Relaxed structures: ZrPt3Si4

In ZrPt3Si4, one Si atom in 16 (site 3 of 4) was replaced by Ge or As. All runs used one cell of 32 atoms, in which the atoms and the lattice relaxed.

ZrPt3Si4 (Pm), relaxed in r2SCAN:
{"group": "Pm", "cell": {"a": 5.701, "b": 3.648, "c": 6.245, "beta": 90.66}, "sites": [["Pt", "1a", 0.4993, 0, 0.2867], ["Pt", "1b", 0.0012, 0.5, 0.8206], ["Pt", "1b", 0.4883, 0.5, 0.6948], ["Si", "1a", 0.1742, 0, 0.5907], ["Si", "1a", 0.6676, 0, 0.9012], ["Si", "1b", 0.3509, 0.5, 0.0686], ["Si", "1b", 0.8101, 0.5, 0.4469], ["Zr", "1a", 0.0084, 0, 0.1904]]}

ZrPt3Si4 (Pm), relaxed in PBE:
{"group": "Pm", "cell": {"a": 5.742, "b": 3.659, "c": 6.268, "beta": 90.39}, "sites": [["Pt", "1a", 0.5011, 0, 0.2902], ["Pt", "1b", 0.4875, 0.5, 0.6946], ["Pt", "1b", 0, 0.5, 0.8196], ["Si", "1a", 0.1738, 0, 0.5895], ["Si", "1a", 0.6686, 0, 0.9018], ["Si", "1b", 0.3497, 0.5, 0.0713], ["Si", "1b", 0.8096, 0.5, 0.4445], ["Zr", "1a", 0.0097, 0, 0.1885]]}

Ge substituting for Si (site 3 of 4) in ZrPt3Si4 (Pm), 1 in 16, relaxed in r2SCAN:
32
Lattice="-5.6701 0 6.2112 5.7512 0 6.2893 5.7106 7.3285 0.039" pbc="T T T"
Pt 2.862 1.879 1.893
Pt 2.757 5.508 1.921
Ge 1.061 0 2.52
Si 1.034 3.702 2.548
Si -1.163 1.855 3.476
Si 4.548 5.474 3.515
Pt -2.833 0 4.462
Pt 2.926 0 4.521
Pt 2.886 3.643 4.486
Zr 0.074 0 5.009
Zr 0.089 3.633 5.043
Zr 5.799 3.695 5.082
Si 2.029 1.809 5.83
Si -3.675 1.859 5.8
Si 2.035 5.47 5.839
Si 7.739 5.519 5.869
Si -1.847 0 6.849
Si -1.847 3.715 6.846
Si 3.858 0 6.926
Si 3.864 3.613 6.885
Pt 0.046 1.774 7.357
Pt 5.763 1.935 7.406
Pt 0.053 5.394 7.367
Pt 5.757 5.554 7.396
Pt 2.902 5.45 8.144
Pt 2.797 1.82 8.172
Si 1.075 3.626 8.799
Si 1.011 0 8.871
Si -0.98 1.81 9.708
Si 4.73 5.518 9.747
Pt 2.926 3.686 10.736
Zr 0.127 0 11.378

Ge substituting for Si (site 3 of 4) in ZrPt3Si4 (Pm), 1 in 16, relaxed in PBE:
32
Lattice="-5.7148 0 6.2388 5.7798 0 6.302 5.7473 7.3627 0.0316" pbc="T T T"
Pt 2.866 1.89 1.899
Pt 2.778 5.535 1.929
Ge 1.039 0 2.545
Si 1.041 3.712 2.555
Si -1.158 1.851 3.501
Si 4.589 5.511 3.532
Pt -2.852 0 4.454
Pt 2.95 0 4.522
Pt 2.91 3.663 4.479
Zr 0.074 0 5.061
Zr 0.091 3.649 5.062
Zr 5.839 3.714 5.093
Si 2.029 1.823 5.835
Si -3.714 1.866 5.804
Si 2.034 5.497 5.835
Si 7.776 5.54 5.866
Si -1.875 0 6.874
Si 3.886 0 6.942
Si 3.885 3.635 6.897
Si -1.862 3.727 6.865
Pt 0.029 1.8 7.39
Pt 5.779 1.941 7.417
Pt 0.032 5.422 7.385
Pt 5.776 5.562 7.422
Pt 2.81 1.828 8.2
Pt 2.898 5.473 8.169
Si 1.074 3.65 8.826
Si 1.008 0 8.89
Si -1.015 1.82 9.761
Si 4.733 5.543 9.793
Pt 2.943 3.7 10.749
Zr 0.121 0 11.415

As substituting for Si (site 3 of 4) in ZrPt3Si4 (Pm), 1 in 16, relaxed in r2SCAN:
32
Lattice="-5.6484 0 6.242 5.7363 0 6.3273 5.6924 7.3316 0.0427" pbc="T T T"
Pt 2.811 1.93 1.873
Pt 2.785 5.513 1.937
As 1.054 0 2.623
Si 1.009 3.666 2.56
Si -1.126 1.883 3.51
Si 4.566 5.448 3.552
Pt -2.816 0 4.458
Pt 2.887 3.642 4.512
Pt 2.948 0 4.639
Zr 0.082 0 5.073
Zr 0.109 3.658 5.079
Zr 5.801 3.674 5.121
Si -3.664 1.84 5.8
Si 2.028 5.491 5.843
Si 2.019 1.826 5.895
Si 7.711 5.505 5.938
Si -1.838 0 6.904
Si 3.876 3.625 6.91
Si -1.816 3.707 6.868
Si 3.891 0 6.978
Pt 0.053 1.812 7.411
Pt 5.711 1.869 7.424
Pt 0.019 5.463 7.382
Pt 5.746 5.519 7.454
Pt 2.829 1.818 8.222
Pt 2.855 5.401 8.157
Si 1.053 3.666 8.844
Si 1.051 0 8.866
Si -1.027 1.837 9.753
Si 4.666 5.494 9.795
Pt 2.931 3.69 10.797
Zr 0.126 0 11.356

As substituting for Si (site 3 of 4) in ZrPt3Si4 (Pm), 1 in 16, relaxed in PBE:
32
Lattice="-5.7126 0 6.2618 5.7775 0 6.3257 5.745 7.3511 0.0319" pbc="T T T"
Pt 2.842 1.929 1.891
Pt 2.797 5.521 1.931
As 1.019 0 2.611
Si 1.018 3.694 2.566
Si -1.157 1.876 3.53
Si 4.588 5.475 3.562
Pt -2.848 0 4.461
Pt 2.912 3.65 4.49
Pt 2.977 0 4.581
Zr 0.071 0 5.087
Zr 0.105 3.652 5.092
Zr 5.85 3.699 5.123
Si -3.717 1.856 5.814
Si 2.028 5.495 5.846
Si 2.028 1.821 5.871
Si 7.773 5.53 5.903
Si -1.872 0 6.919
Si 3.904 3.643 6.911
Si -1.841 3.709 6.879
Si 3.905 0 6.971
Pt 0.039 1.798 7.421
Pt 5.747 1.902 7.436
Pt 0.002 5.449 7.404
Pt 5.784 5.553 7.453
Pt 2.83 1.83 8.225
Pt 2.874 5.422 8.185
Si 1.037 0 8.906
Si 1.05 3.657 8.86
Si -1.03 1.838 9.782
Si 4.715 5.513 9.814
Pt 2.944 3.701 10.784
Zr 0.115 0 11.409
